UCo2Ni2Sn (Imm2)

UCo2Ni2Sn was modelled from UCo4Sn (F-43m) by making a 1 + 1 superlattice of Co and Ni (001) planes.

PBEsol: plane-wave DFT (VASP), gave the structure
HSE06: hybrid DFT (our DFT code), at the PBEsol geometry
PET-OMat-S: machine-learned potential, relaxed for itself

Computing times, on virtual CPUs of a shared AMD EPYC server
Method | k-points | One run
PBEsol (VASP) | 11×11×11 | not given
OFR2 (VASP) | 11×11×11 | not given
r2SCAN (VASP) | 11×11×11 | not given
HSE06 (our DFT code) | 10×10×10 | 9.6 min on 16 CPUs
PET-OMat-S | n/a | under 1 s on 1 CPU
One run is the wall time to compute the 6-atom cell from scratch, at fixed geometry with those k-points, plus any analysis of its bands, orbitals and charges, which differs between methods.

A machine-learned potential finds that this structure, once disturbed, distorts and gains at least 11 meV per atom. The properties listed below are for a state with no moment on Co or Ni. Spin-orbit coupling is strong in a 5f shell, and a method leaves it out unless its name or settings say otherwise. Spin-orbit coupling splits 5f bands by about 1 eV, so the gaps, masses and densities of states of a method without it are rough. Optical values are for the mean permittivity over polarisations, from direct transitions, broadened by 0.1 eV or more, and lack excitons, local fields and phonons. They have a k-mesh of their own (18×18×18), which can leave them a few per cent off. Free electrons have Gaussian fillings of 0.2 eV here, and an assumed damping of 0.1 eV. In tests on known metals, the reflectance of orange or red light was typically 5 points off, but up to 30 in coloured ones such as copper and gold. In tests on known crystals, the index and extinction at 193 nm were typically 0.1 off, and at times 0.6. PBEsol: Without a Hubbard U, the 5f levels lie too near the Fermi level, and PBEsol's volumes for magnetic 5f compounds are typically 4 to 5% below the measured ones. HSE06 tends to make a metal's bands too wide and its moments too large, so a GGA is often nearer to measurement. The density of states is a broadened average over interpolated bands, and can be 20% or more from the value at the Fermi level itself.

Orthorhombic, Imm2 (No. 44), with a = 4.795 Å, b = 4.946 Å, c = 6.893 Å
Ni 4c (0.251, 0, 0.876)
Co 4d (0, 0.252, 0.623)
Sn 2a (0, 0, 0.249)
U 2b (0, 1/2, 0.003)

Property | Method and value
Formation energy (eV/atom) | PBEsol gives −0.189, PET-OMat-S gives −0.191
Volume per atom (Å³) | PBEsol gives 13.62, PET-OMat-S gives 14.24
Reflectance at 589 nm (%) | PBEsol gives 57.8
Refractive index at 589 nm | PBEsol gives 3.67
Extinction coefficient at 193 nm | PBEsol gives 2.44
Density of states within 0.4 eV of E_F (states/eV per atom) | PBEsol gives 1.51, HSE06 gives 0.78

It has no band gap in PBEsol, and the states at the Fermi level are mainly U f and Co d. It has none in HSE06 either.

At 0 K, PET-OMat-S finds it unstable, with imaginary vibration at the zone centre (down to 55i cm⁻¹).